Relaxed structures: FeMnNi

A uniaxial stress strained FeMnNi along [100]. Positive strain is tensile. Indices refer to the conventional cell of the ordered crystal (Fmm2). On the tetragonal axes of the simpler crystal in which Fe and Mn aren't told apart, [100] is of the type <110>. The atoms and the rest of the lattice relaxed, so that the only stress is the imposed one.

FeMnNi (Fmm2), -1% uniaxial strain along [100], spin-polarized, relaxed in PBE:
{"group": "Fmm2", "cell": {"a": 3.461, "b": 3.584, "c": 10.659}, "sites": [["Fe", "4a", 0, 0, 0.3315], ["Mn", "4a", 0, 0, 0.669], ["Ni", "4a", 0, 0, 0.9995]]}

FeMnNi (Fmm2), +1% uniaxial strain along [100], spin-polarized, relaxed in PBE:
{"group": "Fmm2", "cell": {"a": 3.531, "b": 3.565, "c": 10.567}, "sites": [["Fe", "4a", 0, 0, 0.3314], ["Mn", "4a", 0, 0, 0.6691], ["Ni", "4a", 0, 0, 0.9995]]}

FeMnNi (Fmm2), +2% uniaxial strain along [100], spin-polarized, relaxed in PBE:
{"group": "Fmm2", "cell": {"a": 3.558, "b": 3.566, "c": 10.523}, "sites": [["Fe", "4a", 0, 0, 0.6686], ["Mn", "4a", 0, 0, 0.3308], ["Ni", "4a", 0, 0, 0.0005]]}

FeMnNi (Fmm2), +2% uniaxial strain along [100], other dimensions held, spin-polarized, relaxed in PBE:
{"group": "Fmm2", "cell": {"a": 3.566, "b": 3.574, "c": 10.613}, "sites": [["Fe", "4a", 0, 0, 0.3317], ["Mn", "4a", 0, 0, 0.6689], ["Ni", "4a", 0, 0, 0.9994]]}
